Relaxed structures from a DFT study of As on O's site in HfSiO4 (I41/amd)

They can include metastable forms and reference structures, such as a clean host or a free molecule. Learned potentials proposed many of the starting structures, and made any amorphous part.

A periodic cell (AsHf42O167Si42, charge -1), relaxed in r2SCAN:
252
Lattice="-13.1625 0 5.9708 -6.5812 -13.1625 0 3.2906 3.2906 14.927" pbc="T T T"
O -4.502 -8.195 0.332
Si -3.291 -4.953 0.741
O -6.575 -10.052 1.238
As -6.627 -12.837 1.281
O -9.836 -12.736 1.821
O -3.281 -6.167 1.823
O -3.318 -3.749 1.833
Si -6.581 -4.891 2.247
Hf -3.253 -1.667 2.227
Si -6.585 -11.135 2.432
O -5.348 -1.636 2.648
O -7.808 -8.139 2.696
O -5.353 -8.135 2.697
O -1.257 -1.919 2.701
O -11.939 -11.52 3.317
O -7.801 -4.909 3.316
O -5.369 -4.918 3.325
O -7.815 -11.153 3.508
O -5.352 -11.167 3.501
Hf -9.87 -4.946 3.721
Hf -3.298 -4.935 3.733
Si -6.565 -1.64 3.724
Hf -9.862 -11.507 3.752
Si -6.58 -8.151 3.763
O -9.841 -2.879 4.111
O -3.251 -0.431 4.136
O -9.918 -9.433 4.157
O -9.887 -7.007 4.157
O -3.279 -7 4.159
O -3.338 -2.875 4.162
O -0.003 -0.42 4.74
O -13.164 -9.48 4.803
O -13.162 -7.062 4.803
O -6.586 -6.941 4.841
O -6.574 -2.851 4.81
O -6.571 -0.43 4.808
O -6.577 -9.333 4.895
Hf -13.173 -11.541 5.228
Si -9.887 -8.223 5.236
Hf -13.164 -5.035 5.197
Hf -6.583 -4.908 5.238
Si -9.854 -1.679 5.209
Si -3.292 -1.645 5.22
Hf -6.586 -11.468 5.279
O -11.101 -11.529 5.645
O -17.635 -11.427 5.56
O -11.091 -4.961 5.632
O -8.659 -4.935 5.637
O -4.511 -4.937 5.647
O -2.075 -4.929 5.643
O -15.234 -11.542 5.659
O -8.671 -11.547 5.692
O -15.235 -8.253 6.299
O -11.101 -8.241 6.317
O -8.671 -8.219 6.317
O -4.495 -8.213 6.318
O -11.062 -1.801 6.277
O -8.642 -1.642 6.291
O -4.508 -1.63 6.304
O -2.08 -1.648 6.305
Hf -13.154 -1.951 6.608
Si -16.487 -11.518 6.711
Si -9.898 -11.53 6.738
Hf -13.17 -8.292 6.72
Hf -6.584 -8.201 6.733
Si -9.874 -4.953 6.716
Si -3.292 -4.935 6.719
Hf -6.585 -1.646 6.72
O -13.165 -10.334 7.137
O -6.59 -10.301 7.148
O -13.166 -6.269 7.148
O -6.585 -6.14 7.148
O -13.164 -3.909 7.099
O -6.583 -3.713 7.139
O -6.581 0.408 7.141
O -0.006 0.417 7.128
O -16.475 -10.303 7.8
O -9.893 -10.31 7.813
O -9.88 -6.17 7.795
O -3.287 -6.151 7.797
O -9.848 -3.751 7.81
O -3.295 -3.721 7.799
O -9.918 0.424 7.794
O -3.324 0.421 7.819
Si -13.174 -11.542 8.221
Hf -16.46 -8.231 8.22
Hf -9.878 -8.235 8.217
Hf -3.286 -8.232 8.203
Si -13.165 -5.065 8.232
Si -6.581 -4.928 8.221
Hf -9.905 -1.668 8.2
Hf -3.295 -1.648 8.21
Si -0.007 1.629 8.211
O -14.383 -8.261 8.63
O -11.947 -8.267 8.64
O -7.802 -8.231 8.628
O -5.364 -8.23 8.627
O -7.81 -1.651 8.621
O -5.371 -1.657 8.626
O -1.222 -1.654 8.614
O -11.909 -1.906 8.664
O -14.391 -11.527 9.293
O -11.957 -11.53 9.3
O -14.381 -4.991 9.301
O -11.947 -4.996 9.299
O -7.795 -4.94 9.299
O -5.362 -4.93 9.293
O -1.223 1.627 9.288
O 1.217 1.63 9.273
Hf -16.471 -11.508 9.721
Si -13.169 -8.249 9.711
Si -6.583 -8.235 9.705
Hf -9.868 -4.942 9.703
Hf -3.289 -4.939 9.698
Si -13.163 -1.696 9.674
Si -6.594 -1.654 9.698
Si -0.002 -1.66 9.687
Hf -3.297 1.641 9.708
O -16.416 -9.433 10.133
O -9.866 -9.45 10.125
O -9.867 -7.018 10.117
O -3.288 -7.017 10.094
O -9.831 -2.881 10.133
O -3.291 -2.862 10.114
O -9.912 -0.435 10.104
O -3.291 -0.43 10.116
O -13.168 -9.46 10.794
O -6.588 -9.458 10.774
O -13.166 -7.03 10.788
O -6.585 -7.015 10.778
O -13.158 -2.868 10.833
O -6.587 -2.866 10.782
O -6.588 -0.436 10.777
O 0.002 -0.445 10.765
Si -16.442 -8.216 11.206
Si -9.868 -8.23 11.2
Si -3.288 -8.242 11.163
Hf -13.165 -4.94 11.207
Hf -6.583 -4.941 11.198
Si -9.875 -1.649 11.188
Si -3.293 -1.646 11.192
Hf -6.583 1.635 11.196
Hf 0.003 1.633 11.183
O -15.23 -11.532 11.611
O -8.656 -4.952 11.608
O -11.089 -4.945 11.61
O -4.505 -4.925 11.598
O -2.073 -4.927 11.597
O -4.507 1.644 11.608
O -2.075 1.65 11.603
O -17.662 -11.553 11.657
O -4.517 -8.233 12.219
O -15.229 -8.223 12.288
O -11.086 -8.229 12.275
O -8.655 -8.228 12.283
O -11.085 -1.649 12.274
O -8.657 -1.632 12.269
O -4.511 -1.633 12.267
O -2.075 -1.641 12.266
Hf -13.156 -8.234 12.691
Hf -6.579 -8.227 12.688
Si -9.871 -4.947 12.684
Si -3.289 -4.909 12.677
Hf -13.165 -1.653 12.663
Hf -0.004 -1.66 12.671
Hf -6.584 -1.65 12.68
Si -9.853 1.628 12.701
Si -3.288 1.654 12.683
O -13.151 -10.308 13.1
O -6.555 -10.319 13.101
O -13.16 -6.158 13.1
O -6.595 -6.137 13.084
O -13.163 -3.726 13.114
O -6.581 -3.715 13.098
O -6.572 0.422 13.095
O -0.03 0.41 13.063
O -3.29 -3.672 13.737
O -16.435 -10.31 13.766
O -9.873 -10.295 13.762
O -9.872 -6.16 13.767
O -3.289 -6.103 13.765
O -9.867 -3.729 13.757
O -9.843 0.414 13.782
O -3.286 0.438 13.759
Hf -3.29 -8.196 14.101
Hf -9.861 -8.23 14.186
Si -13.161 -4.945 14.183
Si -6.582 -4.932 14.178
Hf -9.873 -1.662 14.173
Hf -3.289 -1.615 14.174
Si -6.567 1.638 14.175
Si -0.008 1.609 14.163
O -5.404 -8.124 14.51
O -14.372 -8.234 14.595
O -11.939 -8.232 14.591
O -7.802 -8.244 14.613
O -11.946 -1.66 14.583
O -7.796 -1.664 14.585
O -5.362 -1.644 14.588
O -1.215 -1.646 14.585
O 1.198 1.476 15.231
O -7.785 1.636 15.245
O -1.222 1.653 15.243
O -14.378 -4.95 15.259
O -11.943 -4.948 15.259
O -7.798 -4.945 15.256
O -5.369 -4.904 15.26
O -5.352 1.638 15.255
Si -13.154 -8.237 15.673
Si -6.548 -8.224 15.666
Hf -9.867 -4.951 15.665
Hf -3.289 -4.838 15.653
Si -6.58 -1.657 15.664
Hf -9.863 1.62 15.656
Hf -3.277 1.663 15.674
O -16.451 -9.462 16.063
O -9.875 -9.441 16.088
O -9.873 -7.015 16.09
O -9.872 -2.888 16.069
O -3.29 -2.8 16.081
O -9.871 -0.463 16.076
O -3.285 -0.393 16.088
O -13.15 -9.457 16.745
O -13.15 -7.017 16.747
O -13.17 -2.876 16.74
O -6.584 -0.439 16.737
O -6.56 -7.009 16.754
O -6.579 -2.868 16.75
Si -9.866 -8.23 17.171
Hf -13.159 -4.948 17.163
Hf -6.571 -4.941 17.174
Si -9.872 -1.679 17.153
Hf -6.571 1.635 17.153
O -11.088 1.582 17.527
O -8.645 1.583 17.525
O -11.084 -4.957 17.571
O -8.653 -4.955 17.57
O -4.495 1.654 17.577
O -15.22 -8.234 18.188
O -11.092 -1.705 18.227
O -8.654 -1.703 18.229
O -11.084 -8.238 18.251
Si -9.868 -4.98 18.645
Si -9.866 1.595 18.598
Hf -13.161 -8.231 18.658
O -13.148 -6.145 19.054
O -13.162 -3.725 19.065
O -6.598 2.844 19.071
O -9.867 0.327 19.638
O -9.864 2.817 19.621
Si -13.161 -4.94 20.149
O -11.947 -1.676 20.553

A periodic cell (AsHf42O167Si42, charge +3), relaxed in r2SCAN:
252
Lattice="-13.1625 0 5.9708 -6.5812 -13.1625 0 3.2906 3.2906 14.927" pbc="T T T"
O -4.514 -8.237 0.33
Si -3.286 -4.989 0.738
O -6.54 -10.327 1.125
As -1.011 0.097 1.554
O -9.422 -12.808 1.68
O -3.29 -6.188 1.828
O -3.3 -3.777 1.846
Si -6.58 -4.913 2.248
Hf -3.417 -1.801 2.253
Si -6.684 -11.169 2.474
O -7.792 -8.257 2.681
O -5.374 -8.226 2.656
O -5.387 -1.636 2.655
O -1.273 -1.345 2.747
O -11.898 -11.56 3.3
O -7.799 -4.911 3.32
O -5.36 -4.918 3.321
O -5.397 -11.439 3.368
O -7.861 -11.107 3.563
Hf -9.867 -4.921 3.724
Si -6.612 -1.634 3.739
Si -6.571 -8.186 3.764
Hf -3.299 -4.981 3.757
Hf -9.917 -11.417 3.908
O -9.864 -6.982 4.147
O -3.298 -7.024 4.148
O -9.852 -2.852 4.125
O -3.273 -2.834 4.126
O -3.342 -0.385 4.107
O -9.943 -9.392 4.187
O -13.149 -9.486 4.804
O -13.169 -7.067 4.802
O -6.588 -6.959 4.815
O -6.583 -2.848 4.809
O -6.59 -0.417 4.809
O 0.048 -0.347 4.825
O -6.509 -9.372 4.885
Hf -13.166 -5.056 5.176
Hf -6.59 -4.912 5.235
Si -9.811 -1.638 5.196
Si -3.288 -1.596 5.209
Hf -13.197 -11.533 5.253
Si -9.883 -8.17 5.257
Hf -6.575 -11.445 5.356
O -15.27 -11.523 5.634
O -11.107 -4.933 5.637
O -8.668 -4.912 5.639
O -4.504 -4.919 5.631
O -2.076 -4.922 5.624
O -17.721 -11.58 5.653
O -11.114 -11.483 5.689
O -8.69 -11.527 5.733
O -15.24 -8.259 6.303
O -11.097 -8.193 6.33
O -8.657 -8.206 6.317
O -4.499 -8.206 6.321
O -11.047 -1.665 6.259
O -8.63 -1.632 6.307
O -4.5 -1.624 6.291
O -2.065 -1.59 6.277
Hf -13.034 -1.953 6.498
Si -16.483 -11.532 6.719
Hf -13.166 -8.274 6.729
Hf -6.577 -8.185 6.743
Si -9.885 -4.926 6.717
Si -3.287 -4.918 6.712
Hf -6.559 -1.646 6.726
Si -9.909 -11.507 6.796
O -13.186 -10.323 7.14
O -13.171 -6.219 7.123
O -6.583 -6.129 7.136
O -13.185 -3.819 7.128
O -6.579 -3.705 7.133
O -6.594 0.422 7.139
O -6.589 -10.283 7.178
O -0.006 0.448 7.167
O -16.484 -10.316 7.795
O -9.899 -10.282 7.846
O -9.874 -6.136 7.805
O -3.284 -6.134 7.786
O -9.903 -3.701 7.79
O -3.285 -3.698 7.787
O -9.911 0.417 7.798
O -3.337 0.434 7.847
Si -13.175 -11.532 8.229
Hf -16.448 -8.25 8.212
Hf -9.877 -8.211 8.236
Hf -3.284 -8.214 8.187
Si -13.17 -5.033 8.222
Si -6.582 -4.917 8.217
Hf -9.839 -1.643 8.216
Hf -3.292 -1.634 8.222
Si -6.593 -11.507 8.255
O -12.02 -1.565 8.52
O -14.386 -8.25 8.631
O -11.952 -8.241 8.635
O -7.799 -8.217 8.634
O -5.362 -8.215 8.631
O -7.799 -1.643 8.634
O -5.366 -1.645 8.623
O -1.215 -1.642 8.617
O -14.4 -11.529 9.294
O -11.964 -11.516 9.309
O -14.391 -4.967 9.284
O -11.953 -4.965 9.287
O -7.801 -4.916 9.292
O -5.365 -4.925 9.293
O -1.229 1.65 9.322
O 1.212 1.651 9.314
Hf -16.448 -11.515 9.719
Hf -9.886 -11.505 9.741
Si -13.168 -8.238 9.711
Si -6.581 -8.224 9.703
Hf -9.868 -4.935 9.704
Hf -3.285 -4.915 9.682
Si -13.098 -1.561 9.737
Si -6.576 -1.645 9.711
Si 0 -1.648 9.702
O -16.461 -9.451 10.121
O -9.867 -9.432 10.142
O -9.867 -7.001 10.128
O -3.286 -6.989 10.084
O -9.908 -2.848 10.099
O -3.292 -2.848 10.111
O -9.908 -0.43 10.11
O -3.286 -0.418 10.134
O -13.182 -2.827 10.72
O -13.166 -9.446 10.795
O -6.582 -9.438 10.799
O -13.168 -7.01 10.782
O -6.584 -7.014 10.793
O -6.581 -2.861 10.789
O -6.581 -0.43 10.787
O 0.004 -0.434 10.783
Si -3.286 -8.212 11.132
Si -16.455 -8.236 11.202
Si -9.869 -8.215 11.211
Hf -13.159 -4.94 11.191
Hf -6.575 -4.928 11.194
Si -9.885 -1.643 11.198
Si -3.293 -1.639 11.201
Hf -6.582 1.642 11.206
Hf -0.003 1.627 11.204
O -17.668 -11.509 11.627
O -15.24 -11.527 11.606
O -11.085 -4.925 11.602
O -8.648 -4.937 11.608
O -4.504 -4.912 11.602
O -2.067 -4.906 11.593
O -4.505 1.652 11.622
O -2.066 1.67 11.633
O 2.073 1.662 11.604
O -4.485 -8.208 12.242
O -15.233 -8.23 12.272
O -11.079 -8.213 12.293
O -8.647 -8.223 12.296
O -11.104 -1.647 12.273
O -8.664 -1.648 12.267
O -4.507 -1.643 12.283
O -2.078 -1.649 12.284
Hf -6.595 -8.248 12.638
Hf -13.161 -8.224 12.684
Si -9.867 -4.935 12.684
Si -3.282 -4.875 12.663
Hf -6.584 -1.651 12.689
Hf -0.008 -1.668 12.679
Hf -13.166 -1.629 12.711
Si -9.864 1.643 12.696
Si -3.289 1.661 12.697
O -13.161 -10.3 13.101
O -6.544 -6.198 13.132
O -13.157 -6.14 13.085
O -13.166 -3.707 13.074
O -6.569 -3.743 13.105
O -6.583 0.424 13.098
O -0.033 0.411 13.086
O -6.516 -10.308 13.154
O -3.267 -6.108 13.734
O -16.448 -10.3 13.767
O -9.868 -10.29 13.782
O -9.856 -6.153 13.767
O -9.864 -3.723 13.765
O -3.29 -3.697 13.781
O -9.872 0.426 13.774
O -3.285 0.445 13.777
Hf -3.216 -8.106 13.988
Hf -9.877 -8.218 14.19
Si -6.564 -4.955 14.187
Si -13.158 -4.923 14.165
Hf -9.871 -1.652 14.179
Hf -3.294 -1.622 14.179
Si -6.589 1.643 14.17
Si 0.009 1.596 14.189
O -7.723 -8.269 14.613
O -14.369 -8.217 14.584
O -11.93 -8.223 14.592
O -7.797 -1.658 14.587
O -1.215 -1.658 14.599
O -11.949 -1.647 14.591
O -5.361 -1.642 14.595
O -5.201 -8.232 14.669
O -14.372 -4.924 15.248
O -11.941 -4.927 15.246
O -7.776 -4.957 15.273
O -5.348 -4.968 15.278
O 1.22 1.408 15.271
O -7.798 1.643 15.252
O -5.371 1.644 15.253
O -1.203 1.659 15.29
Si -6.505 -8.146 15.637
Si -13.154 -8.221 15.66
Hf -9.869 -4.936 15.66
Hf -3.279 -4.876 15.68
Si -6.582 -1.647 15.667
Hf -9.871 1.642 15.652
Hf -3.325 1.652 15.656
O -16.448 -9.439 16.061
O -9.847 -9.446 16.089
O -9.838 -7.019 16.083
O -9.872 -2.871 16.072
O -3.296 -2.848 16.102
O -9.869 -0.43 16.095
O -3.279 -0.412 16.088
O -13.147 -9.436 16.744
O -13.142 -7.01 16.746
O -6.565 -2.867 16.747
O -6.594 -0.432 16.747
O -6.578 -7.059 16.808
O -13.166 -2.863 16.753
Hf -13.159 -4.935 17.15
Hf -6.584 1.644 17.139
Si -9.841 -8.23 17.166
Hf -6.587 -4.909 17.179
Si -9.871 -1.661 17.155
O -8.643 1.681 17.549
O -11.087 -4.971 17.569
O -8.65 -4.95 17.573
O -4.514 1.656 17.567
O -15.221 -8.195 18.189
O -11.058 -8.224 18.248
O -11.085 -1.685 18.241
O -8.653 -1.7 18.235
Hf -13.117 -8.23 18.622
Si -9.871 -4.987 18.643
Si -9.857 1.671 18.611
O -13.183 -6.179 19.075
O -13.158 -3.739 19.069
O -6.554 2.873 19.056
O -9.82 0.37 19.624
O -9.835 2.851 19.745
Si -13.165 -4.956 20.148
O -11.938 -1.674 20.563

A periodic cell (AsHf16O63Si16, charge +3), relaxed in r2SCAN:
96
Lattice="6.5812 -6.5812 5.9708 6.5812 6.5812 5.9708 -6.5812 -6.5812 5.9708" pbc="T T T"
As 0.94 0.535 1.553
O -1.167 -1.654 2.616
O 1.265 -2.022 2.731
Si 0.024 -1.74 3.731
Hf 3.309 1.702 3.755
O 3.227 -0.418 4.056
O 3.386 -2.864 4.167
O 0.049 -0.462 4.752
O -0.068 -2.889 4.869
Hf 0.037 -4.914 5.245
Si 3.293 -1.608 5.203
O -4.429 -4.674 5.478
O 2.118 -4.915 5.629
O 2.032 1.636 5.56
O 4.463 1.66 5.595
O -2.016 -4.987 5.684
O 4.587 -4.978 5.699
O 2.065 -1.633 6.284
O 4.502 -1.547 6.293
Si -3.291 -4.802 6.623
Hf 6.608 -1.551 6.606
Si 3.324 -4.928 6.728
Hf 0.005 -1.659 6.746
Si 3.242 1.649 6.679
Hf 6.548 4.716 6.737
O 0.039 -6.123 7.143
O 6.483 -3.548 7.144
O 6.516 0.406 7.138
O 6.557 2.768 7.115
O 0.003 -3.695 7.156
O -3.719 -6.13 7.612
O 3.244 -6.145 7.803
O -3.257 -3.716 7.814
O 3.285 -3.696 7.791
O 3.268 0.441 7.768
O 3.266 2.869 7.754
Hf -3.299 -8.357 8.215
Hf 3.307 -8.209 8.209
Si -0.022 -4.908 8.216
Hf 3.242 -1.634 8.196
Si 6.587 1.59 8.238
O -1.223 -8.161 8.612
O 1.216 -8.21 8.615
O 5.411 -1.863 8.634
O 7.833 -1.482 8.558
Si 6.317 -3.821 8.725
O -1.204 -1.581 8.66
O 1.212 -1.592 8.651
O 7.669 -4.922 9.013
O -1.285 -4.987 9.237
O 1.157 -4.895 9.322
O 5.259 -4.886 9.277
O 5.38 1.608 9.313
O 7.806 1.585 9.303
Hf 3.304 1.674 9.635
Si -0.001 -8.176 9.681
Hf 3.207 -4.932 9.711
Si 6.662 -1.527 9.652
Hf 9.894 1.633 9.725
Si 0.005 -1.575 9.754
O 3.398 -9.409 10.058
O 3.304 -6.992 10.104
O 3.271 -2.855 10.114
O 9.836 -2.849 10.104
O 3.308 -0.413 10.114
O 9.888 -0.422 10.129
O 6.721 -3.085 10.266
O 0.007 -6.96 10.746
O -0.011 -9.379 10.755
O -0.045 -2.859 10.771
O 6.557 -0.507 10.852
O 0.035 -0.398 10.905
Hf 0.041 -11.404 11.145
Si 3.332 -8.217 11.17
Hf -0.024 -4.93 11.188
Si 3.29 -1.64 11.19
Si 9.853 -1.638 11.2
Hf 6.504 -5.093 11.254
O 4.479 -4.952 11.611
O 2.037 -4.945 11.632
O 2.099 -8.245 12.229
O 8.605 -1.671 12.242
O 4.528 -8.205 12.282
O 2.062 -1.692 12.282
O 4.512 -1.661 12.278
O 11.069 -1.649 12.287
Si 3.267 -4.96 12.691
Hf 6.581 -1.571 12.787
O 6.554 -3.694 13.008
O 6.555 -6.138 13.082
O 3.297 -6.158 13.776
O 3.307 -3.754 13.78
Si 6.564 -4.89 14.143
Hf 3.341 -8.179 14.167
O 5.372 -4.895 15.248
O 7.791 -4.899 15.201

A periodic cell (AsHf16O63Si16, atomic moments summing to 0.6 μB), relaxed in r2SCAN:
96
Lattice="6.5812 -6.5812 5.9708 6.5812 6.5812 5.9708 -6.5812 -6.5812 5.9708" pbc="T T T"
O -1.281 -1.915 2.726
O 1.216 -1.824 2.654
Si -0.017 -1.682 3.707
Hf 3.288 1.652 3.752
O 3.292 -2.861 4.138
O 3.271 -0.43 4.135
O -0.018 -0.401 4.727
O 0.028 -2.855 4.856
Si 3.286 -1.646 5.217
Hf -0.017 -4.918 5.262
O -4.544 -4.936 5.624
O 4.477 -4.832 5.577
O 4.514 1.626 5.641
O 2.06 -4.969 5.669
O -2.106 -4.938 5.661
O 2.082 1.607 5.679
O 2.073 -1.633 6.29
O 4.506 -1.641 6.295
Hf 6.611 4.596 6.605
Si -3.342 -4.938 6.721
Si 3.308 -4.926 6.71
Hf -0.004 -1.657 6.684
Hf 6.58 -1.605 6.688
Si 3.305 1.62 6.736
O -0.024 -6.152 7.133
O -0.01 -3.724 7.143
O 6.574 2.697 7.119
O 6.652 -3.534 7.182
O 6.564 0.37 7.159
As 6.326 -6.261 7.276
O -3.381 -6.154 7.806
O 3.418 -6.151 7.787
O -3.321 -3.72 7.797
O 3.284 -3.721 7.798
O 3.327 0.408 7.811
O 3.279 2.836 7.81
Hf 3.308 -8.26 8.212
Hf -3.318 -8.242 8.213
Si -0.005 -4.943 8.211
Hf 3.29 -1.652 8.209
Si 6.564 1.549 8.261
Si 6.577 -4.531 8.43
O -1.232 -8.229 8.612
O 1.213 -8.216 8.605
O -1.226 -1.681 8.58
O 1.22 -1.681 8.569
O 5.356 -1.632 8.667
O 7.81 -1.594 8.672
O -1.225 -4.966 9.283
O 1.226 -4.982 9.269
O 5.349 1.622 9.321
O 7.784 1.615 9.318
O 7.82 -4.664 9.44
O 5.338 -4.551 9.465
Si 0.002 -1.677 9.637
Si -0.007 -8.234 9.671
Hf 3.292 -4.926 9.724
Si 6.583 -1.598 9.734
Hf 3.276 1.638 9.716
Hf 9.853 1.645 9.708
O 3.205 -9.458 10.133
O 3.309 -7.013 10.097
O 3.236 -2.863 10.12
O 9.891 -2.864 10.112
O 3.268 -0.43 10.125
O 9.917 -0.426 10.139
O -0.009 -7.016 10.75
O 0.014 -2.95 10.684
O 0.012 -0.474 10.691
O -0.002 -9.428 10.758
O 6.562 -0.383 10.805
O 6.613 -2.784 10.857
Hf -0.019 -11.486 11.076
Si 3.277 -8.224 11.187
Hf -0.007 -5.014 11.163
Si 9.887 -1.658 11.197
Si 3.286 -1.65 11.193
Hf 6.577 -4.901 11.255
O 2.054 -4.963 11.61
O 4.486 -4.973 11.652
O 2.068 -8.181 12.274
O 4.501 -8.237 12.253
O 11.108 -1.767 12.263
O 2.065 -1.7 12.264
O 4.493 -1.641 12.278
O 8.677 -1.618 12.284
Si 3.262 -4.96 12.706
Hf 6.582 -1.626 12.687
O 6.572 -6.169 13.074
O 6.578 -3.724 13.106
O 3.254 -6.166 13.79
O 3.26 -3.735 13.77
Hf 3.283 -8.231 14.181
Si 6.574 -4.962 14.155
O 5.345 -4.954 15.211
O 7.801 -4.968 15.21
